Relaxed structures: Ba2SiSe5

In Ba2SiSe5, every Ba atom was replaced by Ca or Sr. Each began in the structure of Ba2SiSe5, and the atoms and the lattice relaxed within its symmetry.

Ba2SiSe5 (Cm), relaxed in PBEsol (our DFT code):
{"group": "Cm", "cell": {"a": 8.511, "b": 10.348, "c": 6.834, "beta": 128.18}, "sites": [["Ba", "4b", 0.4992, 0.2562, 0.9985], ["Se", "2a", 0.2277, 0.5, 0.0218], ["Se", "2a", 0.2288, 0, 0.9328], ["Se", "2a", 0.2932, 0.5, 0.4142], ["Se", "4b", 0.4819, 0.1952, 0.4934], ["Si", "2a", 0.4841, 0, 0.3471]]}

Ba2SiSe5 (Cm), relaxed in LDA (GPAW):
{"group": "Cm", "cell": {"a": 8.429, "b": 10.256, "c": 6.726, "beta": 128.07}, "sites": [["Ba", "4b", 0.4964, 0.2587, 0.9943], ["Se", "2a", 0.2289, 0.5, 0.0229], ["Se", "2a", 0.2311, 0, 0.9303], ["Se", "2a", 0.2975, 0.5, 0.4216], ["Se", "4b", 0.4801, 0.1966, 0.4935], ["Si", "2a", 0.4857, 0, 0.3493]]}

Ba2SiSe5 (Cm), relaxed in MS-B86bl (VASP):
{"group": "Cm", "cell": {"a": 8.773, "b": 10.663, "c": 7.066, "beta": 128.15}, "sites": [["Ba", "4b", 0.0035, 0.2462, 0.0024], ["Se", "2a", 0.2285, 0.5, 0.0315], ["Se", "2a", 0.2317, 0, 0.9411], ["Se", "2a", 0.2829, 0.5, 0.4067], ["Se", "4b", 0.4821, 0.1889, 0.4872], ["Si", "2a", 0.4818, 0, 0.3412]]}

Ba2SiSe5 (Cm), relaxed in HISS (our DFT code):
{"group": "Cm", "cell": {"a": 8.637, "b": 10.519, "c": 6.827, "beta": 127.49}, "sites": [["Ba", "4b", 0.4974, 0.2582, 0.9893], ["Se", "2a", 0.2378, 0.5, 0.0449], ["Se", "2a", 0.2403, 0, 0.9373], ["Se", "2a", 0.288, 0.5, 0.4226], ["Se", "4b", 0.4763, 0.1898, 0.4863], ["Si", "2a", 0.4826, 0, 0.3437]]}

Ba2SiSe5 (Cm), relaxed in optB88-vdW (CP2K):
{"group": "Cm", "cell": {"a": 8.747, "b": 10.626, "c": 6.807, "beta": 127.27}, "sites": [["Ba", "4b", 0.4961, 0.2626, 0.9889], ["Se", "2a", 0.2396, 0.5, 0.0412], ["Se", "2a", 0.2447, 0, 0.9289], ["Se", "2a", 0.2943, 0.5, 0.4385], ["Se", "4b", 0.4719, 0.1933, 0.484], ["Si", "2a", 0.4816, 0, 0.3454]]}

Ca2SiSe5 (Cm), relaxed in r2SCAN (our DFT code):
{"group": "Cm", "cell": {"a": 8.195, "b": 10.03, "c": 5.611, "beta": 112.36}, "sites": [["Ca", "4b", 0.0675, 0.2423, 0.0614], ["Se", "2a", 0.242, 0.5, 0.3789], ["Se", "2a", 0.2561, 0, 0.9139], ["Se", "2a", 0.2986, 0.5, 0.9925], ["Se", "4b", 0.4134, 0.202, 0.4817], ["Si", "2a", 0.4376, 0, 0.3283]]}

Ca2SiSe5 (Cm), relaxed in MS-B86bl (VASP):
{"group": "Cm", "cell": {"a": 8.321, "b": 10.135, "c": 5.679, "beta": 111.53}, "sites": [["Ca", "4b", 0.0692, 0.2415, 0.0607], ["Se", "2a", 0.2391, 0.5, 0.3777], ["Se", "2a", 0.2621, 0, 0.9232], ["Se", "2a", 0.2922, 0.5, 0.9899], ["Se", "4b", 0.412, 0.2018, 0.4782], ["Si", "2a", 0.4401, 0, 0.3312]]}

Ca2SiSe5 (Cm), relaxed in HISS (our DFT code):
{"group": "Cm", "cell": {"a": 8.133, "b": 10.055, "c": 5.625, "beta": 112.56}, "sites": [["Ca", "4b", 0.0635, 0.2403, 0.0545], ["Se", "2a", 0.2473, 0.5, 0.3884], ["Se", "2a", 0.2639, 0, 0.9178], ["Se", "2a", 0.2908, 0.5, 0.9993], ["Se", "4b", 0.4119, 0.2005, 0.4768], ["Si", "2a", 0.4433, 0, 0.3315]]}

Ca2SiSe5 (Cm), relaxed in HSE06 (VASP):
{"group": "Cm", "cell": {"a": 8.154, "b": 10.025, "c": 5.643, "beta": 112.07}, "sites": [["Ca", "4b", 0.0658, 0.2427, 0.0574], ["Se", "2a", 0.2452, 0.5, 0.3834], ["Se", "2a", 0.2636, 0, 0.9189], ["Se", "2a", 0.2914, 0.5, 0.9943], ["Se", "4b", 0.4116, 0.202, 0.4785], ["Si", "2a", 0.4411, 0, 0.3312]]}

Ca2SiSe5 (Cm), relaxed in optB88-vdW (CP2K):
{"group": "Cm", "cell": {"a": 8.528, "b": 10.16, "c": 5.394, "beta": 113.21}, "sites": [["Ca", "4b", 0.0718, 0.2274, 0.0817], ["Se", "2a", 0.2316, 0.5, 0.3649], ["Se", "2a", 0.2371, 0, 0.9002], ["Se", "2a", 0.3084, 0.5, 0.9584], ["Se", "4b", 0.4191, 0.2036, 0.4926], ["Si", "2a", 0.4372, 0, 0.3275]]}

Sr2SiSe5 (Cm), relaxed in LDA (GPAW):
{"group": "Cm", "cell": {"a": 7.89, "b": 10.025, "c": 6.479, "beta": 124.97}, "sites": [["Se", "2a", 0.0946, 0.5, 0.4059], ["Se", "2a", 0.2226, 0.5, 0.9397], ["Se", "2a", 0.2783, 0, 0.0038], ["Se", "4b", 0.0138, 0.2029, 0.4955], ["Si", "2a", 0.3693, 0.5, 0.3595], ["Sr", "4b", 0.0056, 0.2479, 0]]}

Sr2SiSe5 (Cm), relaxed in HISS (our DFT code):
{"group": "Cm", "cell": {"a": 8.14, "b": 10.265, "c": 6.732, "beta": 126.13}, "sites": [["Se", "2a", 0.1075, 0.5, 0.4071], ["Se", "2a", 0.2185, 0.5, 0.9452], ["Se", "2a", 0.2916, 0, 0.0248], ["Se", "4b", 0.0103, 0.195, 0.4889], ["Si", "2a", 0.3643, 0.5, 0.3504], ["Sr", "4b", 0.0005, 0.2469, 0.9972]]}

Sr2SiSe5 (Cm), held on the lattice of Ba2SiSe5, relaxed in PBEsol (our DFT code):
{"group": "Cm", "cell": {"a": 8.511, "b": 10.348, "c": 6.835, "beta": 128.19}, "sites": [["Se", "2a", 0.2243, 0, 0.9308], ["Se", "2a", 0.2261, 0.5, 0.018], ["Se", "2a", 0.2888, 0.5, 0.4091], ["Se", "4b", 0.4776, 0.197, 0.4882], ["Si", "2a", 0.4795, 0, 0.3444], ["Sr", "4b", 0.0111, 0.2523, 0.0104]]}

Sr2SiSe5 (Cm), held on the lattice of Ba2SiSe5, relaxed in r2SCAN (our DFT code):
{"group": "Cm", "cell": {"a": 8.689, "b": 10.55, "c": 6.816, "beta": 127.19}, "sites": [["Se", "2a", 0.2375, 0, 0.9256], ["Se", "2a", 0.2452, 0.5, 0.0443], ["Se", "2a", 0.2794, 0.5, 0.4184], ["Se", "4b", 0.4619, 0.1908, 0.4788], ["Si", "2a", 0.4695, 0, 0.3352], ["Sr", "4b", 0.0203, 0.2561, 0.0092]]}

Sr2SiSe5 (Cm), held on the lattice of Ba2SiSe5, relaxed in MS-B86bl (VASP):
{"group": "Cm", "cell": {"a": 8.768, "b": 10.656, "c": 7.051, "beta": 127.75}, "sites": [["Se", "2a", 0.1134, 0.5, 0.3893], ["Se", "2a", 0.2162, 0.5, 0.9334], ["Se", "2a", 0.2985, 0, 0.0128], ["Se", "4b", 0.4931, 0.3095, 0.4759], ["Si", "2a", 0.3538, 0.5, 0.3284], ["Sr", "4b", 0.0177, 0.2499, 0.042]]}

Sr2SiSe5 (Cm), held on the lattice of Ba2SiSe5, relaxed in HISS (our DFT code):
{"group": "Cm", "cell": {"a": 8.634, "b": 10.517, "c": 6.829, "beta": 127.52}, "sites": [["Se", "2a", 0.238, 0, 0.9331], ["Se", "2a", 0.2384, 0.5, 0.0448], ["Se", "2a", 0.2824, 0.5, 0.4195], ["Se", "4b", 0.4663, 0.1907, 0.4801], ["Si", "2a", 0.4751, 0, 0.3402], ["Sr", "4b", 0.0148, 0.2543, 0.001]]}

Sr2SiSe5 (Cm), held on the lattice of Ba2SiSe5, relaxed in HSE06 (VASP):
{"group": "Cm", "cell": {"a": 8.645, "b": 10.531, "c": 6.894, "beta": 127.72}, "sites": [["Se", "2a", 0.2302, 0, 0.9306], ["Se", "2a", 0.2325, 0.5, 0.0324], ["Se", "2a", 0.2803, 0.5, 0.4082], ["Se", "4b", 0.4708, 0.1914, 0.4797], ["Si", "2a", 0.4733, 0, 0.3357], ["Sr", "4b", 0.0191, 0.2542, 0.0167]]}

Sr2SiSe5 (Cm), held on the lattice of Ba2SiSe5, relaxed in optB88-vdW (CP2K):
{"group": "Cm", "cell": {"a": 8.747, "b": 10.627, "c": 6.809, "beta": 127.28}, "sites": [["Se", "2a", 0.2415, 0, 0.9242], ["Se", "2a", 0.2448, 0.5, 0.041], ["Se", "2a", 0.286, 0.5, 0.4309], ["Se", "4b", 0.4607, 0.1945, 0.4781], ["Si", "2a", 0.4717, 0, 0.3411], ["Sr", "4b", 0.0153, 0.2549, 0.0032]]}
